Relaxed structures: Ti5GeSi2

One point defect at a time was put into Ti5GeSi2: Ge vacancy; Ti-on-Ge antisite; Si interstitial. The perfect cell has 32 atoms. Its lattice was held, and the atoms relaxed.

Ti5GeSi2 (Ama2), relaxed in r2SCAN:
{"group": "Ama2", "cell": {"a": 5.143, "b": 7.483, "c": 12.941}, "sites": [["Ge", "4b", 0.25, 0.1942, 0.1952], ["Si", "4b", 0.25, 0.1082, 0.5002], ["Si", "4b", 0.25, 0.1949, 0.8045], ["Ti", "4a", 0, 0, 0.335], ["Ti", "4a", 0, 0, 0.6663], ["Ti", "4b", 0.25, 0.2534, 0.9983], ["Ti", "4b", 0.25, 0.3713, 0.6245], ["Ti", "4b", 0.25, 0.3757, 0.3761]]}

Ti5GeSi2 (Ama2), relaxed in r2SCAN+rVV10:
{"group": "Ama2", "cell": {"a": 5.127, "b": 7.469, "c": 12.916}, "sites": [["Ge", "4b", 0.25, 0.1944, 0.1954], ["Si", "4b", 0.25, 0.108, 0.5002], ["Si", "4b", 0.25, 0.1951, 0.8044], ["Ti", "4a", 0, 0, 0.3349], ["Ti", "4a", 0, 0, 0.6663], ["Ti", "4b", 0.25, 0.2529, 0.9983], ["Ti", "4b", 0.25, 0.3717, 0.6242], ["Ti", "4b", 0.25, 0.3759, 0.3763]]}

A neutral Ge vacancy in Ti5GeSi2 (Ama2), 32-atom cell, relaxed in r2SCAN:
31
Lattice="0 -7.4829 0 5.1432 -3.7414 6.4703 -5.1432 -3.7414 6.4703" pbc="T T T"
Ti -1.286 -6.499 1.629
Ti 1.23 -0.951 1.587
Ti 0.005 -3.751 2.153
Ge -1.286 -8.931 2.524
Ge 1.329 -6.026 2.52
Si 1.285 -2.286 3.947
Si -1.286 -5.189 3.975
Ti -2.579 -7.471 4.346
Ti 0.007 -7.471 4.346
Ti 2.581 -7.548 4.279
Ti -1.286 -10.266 4.867
Ti -3.862 -4.674 4.875
Ti 1.291 -4.674 4.875
Ti 3.857 -2.864 4.911
Ti 3.857 -5.635 6.43
Ti -3.854 -9.327 6.452
Ti 1.282 -9.327 6.452
Si -1.286 -8.278 6.508
Si 3.857 -8.295 6.454
Si -3.87 -6.669 6.467
Si 1.298 -6.669 6.467
Ti -1.286 -5.614 6.508
Ti -1.286 -10.347 8.046
Ti 1.341 -4.693 8.057
Ti 2.567 -7.492 8.623
Ti -2.566 -7.4 8.641
Ti -0.005 -7.4 8.641
Ge 1.243 -9.767 8.99
Si -1.286 -8.973 10.371
Si 1.287 -6.028 10.417
Ti -0.009 -11.289 10.749

A neutral Ge vacancy in Ti5GeSi2 (Ama2), 32-atom cell, relaxed in PBEsol:
31
Lattice="0 -7.4391 0 5.0982 -3.7196 6.4313 -5.0982 -3.7196 6.4313" pbc="T T T"
Ti -1.275 -6.469 1.617
Ti 1.221 -0.938 1.57
Ti 0.008 -3.729 2.14
Ge -1.275 -8.885 2.517
Ge 1.32 -5.983 2.51
Si -1.275 -5.164 3.945
Si 1.264 -2.272 3.923
Ti 2.564 -7.513 4.243
Ti -2.56 -7.428 4.315
Ti 0.01 -7.428 4.315
Ti -1.275 -10.212 4.848
Ti -3.83 -4.643 4.85
Ti 1.281 -4.643 4.85
Ti 3.824 -2.853 4.891
Ti -3.823 -9.28 6.415
Ti 1.274 -9.28 6.415
Si 3.824 -8.241 6.418
Si -3.839 -6.636 6.425
Si 1.29 -6.636 6.425
Ti 3.824 -5.595 6.396
Si -1.275 -8.224 6.469
Ti -1.275 -5.574 6.468
Ti -1.275 -10.294 7.988
Ti 1.328 -4.657 8.002
Ti 2.542 -7.448 8.572
Ti -2.539 -7.345 8.594
Ti -0.01 -7.345 8.594
Ge 1.229 -9.702 8.941
Si -1.275 -8.925 10.305
Si 1.285 -5.992 10.354
Ti -0.014 -11.232 10.674

A neutral Ge vacancy in Ti5GeSi2 (Ama2), 32-atom cell, relaxed in r2SCAN+rVV10:
31
Lattice="0 -7.4691 0 5.1272 -3.7345 6.4582 -5.1272 -3.7345 6.4582" pbc="T T T"
Ti -1.282 -6.491 1.623
Ti 1.229 -0.947 1.582
Ti 0.006 -3.743 2.148
Ge -1.282 -8.917 2.522
Ge 1.324 -6.013 2.517
Si 1.278 -2.281 3.94
Si -1.282 -5.181 3.965
Ti -2.572 -7.458 4.335
Ti 0.008 -7.458 4.335
Ti 2.573 -7.535 4.268
Ti -1.282 -10.249 4.863
Ti -3.852 -4.664 4.868
Ti 1.288 -4.664 4.868
Ti 3.845 -2.86 4.902
Ti -3.842 -9.313 6.442
Ti 1.278 -9.313 6.442
Si 3.845 -8.279 6.442
Ti 3.845 -5.623 6.419
Si -1.282 -8.26 6.496
Si -3.857 -6.658 6.455
Si 1.293 -6.658 6.455
Ti -1.282 -5.598 6.496
Ti -1.282 -10.335 8.028
Ti 1.335 -4.682 8.04
Ti 2.558 -7.477 8.606
Ti -2.558 -7.383 8.627
Ti -0.006 -7.383 8.627
Ge 1.239 -9.747 8.975
Si -1.282 -8.958 10.349
Si 1.285 -6.016 10.398
Ti -0.01 -11.27 10.726

A neutral Ti-on-Ge antisite in Ti5GeSi2 (Ama2), 32-atom cell, relaxed in r2SCAN:
32
Lattice="0 -7.4829 0 5.1432 -3.7414 6.4703 -5.1432 -3.7414 6.4703" pbc="T T T"
Ti -1.286 -6.493 1.626
Ti -0.008 -3.723 2.169
Ge -1.286 -8.915 2.503
Ge 1.27 -6.021 2.517
Si 1.435 -2.266 3.908
Si -1.286 -5.194 3.956
Ti -2.566 -7.496 4.34
Ti -0.005 -7.496 4.34
Ti 2.569 -7.461 4.333
Ti -1.286 -10.263 4.814
Ti -3.853 -4.671 4.863
Ti 1.281 -4.671 4.863
Ti 3.857 -10.391 5.051
Ti -3.863 -9.327 6.442
Ti 1.291 -9.327 6.442
Ti 3.857 -5.63 6.429
Si -1.286 -8.307 6.466
Si 3.857 -8.266 6.485
Si -3.873 -6.67 6.462
Si 1.301 -6.67 6.462
Ti -1.286 -5.571 6.489
Ti -1.286 -10.351 8.04
Ti -3.86 -4.67 8.027
Ti 1.289 -4.67 8.027
Ti -2.578 -7.511 8.601
Ti 0.006 -7.511 8.601
Ti 2.579 -7.464 8.639
Ge 1.302 -9.763 8.988
Ti -1.286 -5.293 9.122
Si -1.286 -8.955 10.391
Si 1.137 -6.007 10.378
Ti 0.003 -11.202 10.803

A neutral Ti-on-Ge antisite in Ti5GeSi2 (Ama2), 32-atom cell, relaxed in PBEsol:
32
Lattice="0 -7.4391 0 5.0982 -3.7196 6.4313 -5.0982 -3.7196 6.4313" pbc="T T T"
Ti -1.275 -6.463 1.613
Ti -0.004 -3.702 2.156
Ge -1.275 -8.869 2.496
Ge 1.264 -5.982 2.506
Si -1.275 -5.167 3.928
Si 1.409 -2.251 3.884
Ti -2.546 -7.452 4.308
Ti -0.003 -7.452 4.308
Ti 2.548 -7.42 4.303
Ti -1.275 -10.207 4.794
Ti -3.822 -4.64 4.835
Ti 1.273 -4.64 4.835
Ti 3.824 -10.341 5.035
Ti -3.831 -9.279 6.404
Ti 1.282 -9.279 6.404
Si -1.275 -8.251 6.427
Si 3.824 -8.215 6.446
Si -3.836 -6.635 6.421
Si 1.287 -6.635 6.421
Ti 3.824 -5.591 6.395
Ti -1.275 -5.536 6.447
Ti -1.275 -10.291 7.984
Ti -3.833 -4.638 7.975
Ti 1.284 -4.638 7.975
Ti -2.553 -7.458 8.55
Ti 0.004 -7.458 8.55
Ti 2.554 -7.421 8.587
Ge 1.285 -9.701 8.938
Ti -1.275 -5.266 9.075
Si -1.275 -8.905 10.322
Si 1.14 -5.971 10.315
Ti 0.001 -11.14 10.734

A neutral Ti-on-Ge antisite in Ti5GeSi2 (Ama2), 32-atom cell, relaxed in r2SCAN+rVV10:
32
Lattice="0 -7.4691 0 5.1272 -3.7345 6.4582 -5.1272 -3.7345 6.4582" pbc="T T T"
Ti -1.282 -6.484 1.622
Ti -0.008 -3.715 2.167
Ge -1.282 -8.9 2.5
Ge 1.266 -6.009 2.514
Si -1.282 -5.187 3.949
Si 1.43 -2.262 3.901
Ti -2.559 -7.484 4.331
Ti -0.005 -7.484 4.331
Ti 2.563 -7.449 4.322
Ti -1.282 -10.246 4.808
Ti -3.842 -4.661 4.856
Ti 1.278 -4.661 4.856
Ti 3.845 -10.374 5.046
Ti -3.849 -9.313 6.431
Ti 1.286 -9.313 6.431
Si -3.863 -6.66 6.45
Si 1.299 -6.66 6.45
Ti 3.845 -5.614 6.418
Si -1.282 -8.291 6.453
Si 3.845 -8.248 6.474
Ti -1.282 -5.556 6.48
Ti -1.282 -10.331 8.022
Ti -3.849 -4.657 8.006
Ti 1.286 -4.657 8.006
Ti -2.57 -7.497 8.584
Ti 0.006 -7.497 8.584
Ti 2.572 -7.449 8.625
Ge 1.298 -9.743 8.972
Ti -1.282 -5.282 9.104
Si -1.282 -8.938 10.371
Si 1.134 -5.997 10.359
Ti 0.001 -11.183 10.78

A neutral Si interstitial in Ti5GeSi2 (Ama2), 32-atom cell, relaxed in r2SCAN:
33
Lattice="0 -7.4829 0 5.1432 -3.7414 6.4703 -5.1432 -3.7414 6.4703" pbc="T T T"
Ti -1.205 -6.484 1.7
Ti 0.006 -3.748 2.15
Ge 1.325 -6.048 2.506
Ge -1.276 -8.955 2.551
Si 1.283 -9.751 3.926
Si -1.33 -5.185 3.954
Ti -2.572 -7.483 4.326
Ti -0.007 -7.476 4.338
Ti 2.572 -7.483 4.344
Ti 1.178 -4.714 4.775
Ti -1.292 -10.297 4.895
Ti -3.852 -4.668 4.895
Ti -3.838 -9.355 6.446
Ti -1.305 -5.611 6.446
Ti 1.179 -9.242 6.452
Si -1.314 -8.271 6.473
Si 3.848 -8.311 6.472
Si -3.829 -6.695 6.473
Si 1.295 -6.655 6.472
Ti 3.964 -5.724 6.452
Si 2.572 -3.741 6.466
Ti -1.29 -10.26 8.059
Ti -3.853 -4.706 8.059
Ti 1.205 -4.741 8.171
Ti -2.572 -7.483 8.632
Ti -0.006 -7.476 8.621
Ti 2.572 -7.483 8.607
Ge -1.325 -12.659 8.976
Ge 1.276 -9.752 9.021
Si -1.283 -8.956 10.396
Si 1.33 -6.039 10.424
Ti 0.007 -11.231 10.808
Ti -1.178 -6.511 11.245

A neutral Si interstitial in Ti5GeSi2 (Ama2), 32-atom cell, relaxed in PBEsol:
33
Lattice="0 -7.4391 0 5.0982 -3.7196 6.4313 -5.0982 -3.7196 6.4313" pbc="T T T"
Ti -1.185 -6.448 1.693
Ti 0.005 -3.727 2.139
Ge -1.268 -8.903 2.535
Ge 1.32 -6.012 2.493
Si 1.275 -9.693 3.902
Si -1.324 -5.155 3.929
Ti -2.549 -7.439 4.297
Ti -0.006 -7.432 4.309
Ti 2.549 -7.439 4.318
Ti 1.159 -4.686 4.742
Ti -1.279 -10.239 4.872
Ti -3.819 -4.639 4.872
Ti -3.805 -9.309 6.409
Ti 1.162 -9.186 6.415
Si 3.811 -8.268 6.433
Si -1.306 -8.217 6.434
Si -3.792 -6.662 6.434
Si 1.287 -6.61 6.433
Ti 3.936 -5.692 6.415
Ti -1.293 -5.57 6.409
Si 2.549 -3.72 6.426
Ti -1.277 -10.205 8.002
Ti -3.821 -4.673 8.002
Ti 1.185 -4.711 8.125
Ti -2.549 -7.439 8.581
Ti -0.005 -7.432 8.57
Ti 2.549 -7.439 8.554
Ge -1.32 -12.586 8.924
Ge 1.268 -9.694 8.966
Si -1.275 -8.905 10.334
Si 1.324 -6.004 10.36
Ti 0.006 -11.166 10.741
Ti -1.159 -6.472 11.173

A neutral Si interstitial in Ti5GeSi2 (Ama2), 32-atom cell, relaxed in r2SCAN+rVV10:
33
Lattice="0 -7.4691 0 5.1272 -3.7345 6.4582 -5.1272 -3.7345 6.4582" pbc="T T T"
Ti -1.199 -6.473 1.697
Ti 0.006 -3.742 2.147
Ge -1.273 -8.939 2.547
Ge 1.322 -6.035 2.503
Si 1.281 -9.732 3.918
Si -1.328 -5.176 3.945
Ti -2.564 -7.469 4.318
Ti -0.008 -7.462 4.329
Ti 2.564 -7.469 4.334
Ti 1.171 -4.703 4.767
Ti -1.288 -10.28 4.889
Ti -3.839 -4.658 4.889
Ti -3.825 -9.344 6.434
Ti 1.174 -9.226 6.441
Ti 3.953 -5.713 6.441
Ti -1.303 -5.594 6.434
Si -1.31 -8.253 6.461
Si 3.834 -8.295 6.46
Si -3.817 -6.685 6.461
Si 1.293 -6.643 6.46
Si 2.564 -3.735 6.454
Ti -1.286 -10.244 8.041
Ti -3.841 -4.694 8.041
Ti 1.199 -4.73 8.155
Ti -2.564 -7.469 8.614
Ti -0.006 -7.462 8.605
Ti 2.564 -7.469 8.59
Ge -1.322 -12.637 8.961
Ge 1.273 -9.733 9.005
Si -1.281 -8.941 10.376
Si 1.328 -6.027 10.403
Ti 0.008 -11.211 10.787
Ti -1.171 -6.501 11.225
